Relaxed structures: WO2

The crystal structure of WO2 was changed from R3m to fluorite, anatase or rutile. The composition was held, and the atoms and the lattice relaxed within each structure's symmetry.

WO2 (R3m), relaxed in r2SCAN+D3(BJ) (VASP):
{"group": "R3m", "cell": {"a": 2.821, "c": 14.927}, "sites": [["O", "3a", 0, 0, 0.2509], ["O", "3a", 0, 0, 0.4158], ["W", "3a", 0, 0, 0]]}

WO2 (Fm-3m), relaxed in r2SCAN+D3(BJ) (VASP):
{"group": "Fm-3m", "cell": {"a": 4.908}, "sites": [["O", "8c", 0.25, 0.25, 0.25], ["W", "4a", 0, 0, 0]]}

WO2 (Fm-3m), relaxed in rev-vdW-DF2 (VASP):
{"group": "Fm-3m", "cell": {"a": 4.926}, "sites": [["O", "8c", 0.25, 0.25, 0.25], ["W", "4a", 0, 0, 0]]}

WO2 (I41/amd), relaxed in r2SCAN+D3(BJ) (VASP):
{"group": "I4_1/amd", "origin": 2, "cell": {"a": 3.966, "c": 8.193}, "sites": [["O", "8e", 0, 0.25, 0.1314], ["W", "4a", 0, 0.25, 0.875]]}

WO2 (I41/amd), relaxed in rev-vdW-DF2 (VASP):
{"group": "I4_1/amd", "origin": 2, "cell": {"a": 3.985, "c": 8.222}, "sites": [["O", "8e", 0, 0.25, 0.1314], ["W", "4a", 0, 0.25, 0.875]]}

WO2 (P42/mnm), relaxed in r2SCAN+D3(BJ) (VASP):
{"group": "P4_2/mnm", "cell": {"a": 4.971, "c": 2.679}, "sites": [["O", "4f", 0.2202, 0.7798, 0.5], ["W", "2a", 0, 0, 0]]}

WO2 (P42/mnm), relaxed in rev-vdW-DF2 (VASP):
{"group": "P4_2/mnm", "cell": {"a": 4.987, "c": 2.699}, "sites": [["O", "4f", 0.2195, 0.7805, 0.5], ["W", "2a", 0, 0, 0]]}
